Relaxed structures: Ti5Cu3Ga2

In Ti5Cu3Ga2, every Cu atom was replaced by Ru, Ag or Ir. Each began in the structure of Ti5Cu3Ga2, and the atoms and the lattice relaxed within its symmetry.

Ti5Ru3Ga2 (P3m1), relaxed in PBEsol:
{"group": "P3m1", "cell": {"a": 2.906, "c": 20.782}, "sites": [["Ga", "1b", "1/3", "2/3", 0.0587], ["Ga", "1b", "1/3", "2/3", 0.6552], ["Ru", "1c", "2/3", "1/3", 0.1561], ["Ru", "1c", "2/3", "1/3", 0.3447], ["Ru", "1c", "2/3", "1/3", 0.752], ["Ti", "1b", "1/3", "2/3", 0.2478], ["Ti", "1b", "1/3", "2/3", 0.4412], ["Ti", "1b", "1/3", "2/3", 0.8436], ["Ti", "1c", "2/3", "1/3", 0.5487], ["Ti", "1c", "2/3", "1/3", 0.9519]]}

Ti5Ag3Ga2 (P3m1), spin-polarized, relaxed in PBEsol:
{"group": "P3m1", "cell": {"a": 2.882, "c": 22.765}, "sites": [["Ag", "1c", "2/3", "1/3", 0.1441], ["Ag", "1c", "2/3", "1/3", 0.3515], ["Ag", "1c", "2/3", "1/3", 0.7479], ["Ga", "1b", "1/3", "2/3", 0.0467], ["Ga", "1b", "1/3", "2/3", 0.6506], ["Ti", "1b", "1/3", "2/3", 0.2477], ["Ti", "1b", "1/3", "2/3", 0.4567], ["Ti", "1b", "1/3", "2/3", 0.8525], ["Ti", "1c", "2/3", "1/3", 0.5531], ["Ti", "1c", "2/3", "1/3", 0.9491]]}

Ti5Ir3Ga2 (P3m1), relaxed in PBEsol:
{"group": "P3m1", "cell": {"a": 2.853, "c": 21.53}, "sites": [["Ga", "1b", "1/3", "2/3", 0.0552], ["Ga", "1b", "1/3", "2/3", 0.6535], ["Ir", "1c", "2/3", "1/3", 0.1518], ["Ir", "1c", "2/3", "1/3", 0.3462], ["Ir", "1c", "2/3", "1/3", 0.7503], ["Ti", "1b", "1/3", "2/3", 0.2485], ["Ti", "1b", "1/3", "2/3", 0.4456], ["Ti", "1b", "1/3", "2/3", 0.8473], ["Ti", "1c", "2/3", "1/3", 0.5499], ["Ti", "1c", "2/3", "1/3", 0.9517]]}

Ti5Ir3Ga2 (P3m1), held on the lattice of Ti5Cu3Ga2, relaxed in r2SCAN:
{"group": "P3m1", "cell": {"a": 2.854, "c": 21.632}, "sites": [["Ga", "1b", "1/3", "2/3", 0.0557], ["Ga", "1b", "1/3", "2/3", 0.6537], ["Ir", "1c", "2/3", "1/3", 0.1518], ["Ir", "1c", "2/3", "1/3", 0.3457], ["Ir", "1c", "2/3", "1/3", 0.7501], ["Ti", "1b", "1/3", "2/3", 0.2483], ["Ti", "1b", "1/3", "2/3", 0.4453], ["Ti", "1b", "1/3", "2/3", 0.8472], ["Ti", "1c", "2/3", "1/3", 0.55], ["Ti", "1c", "2/3", "1/3", 0.9522]]}

Ti5Ir3Ga2 (P3m1), held on the lattice of Ti5Cu3Ga2, relaxed in PBEsol:
{"group": "P3m1", "cell": {"a": 2.822, "c": 21.556}, "sites": [["Ga", "1b", "1/3", "2/3", 0.0545], ["Ga", "1b", "1/3", "2/3", 0.6533], ["Ir", "1c", "2/3", "1/3", 0.1512], ["Ir", "1c", "2/3", "1/3", 0.3465], ["Ir", "1c", "2/3", "1/3", 0.7502], ["Ti", "1b", "1/3", "2/3", 0.2484], ["Ti", "1b", "1/3", "2/3", 0.4463], ["Ti", "1b", "1/3", "2/3", 0.8476], ["Ti", "1c", "2/3", "1/3", 0.5503], ["Ti", "1c", "2/3", "1/3", 0.9516]]}
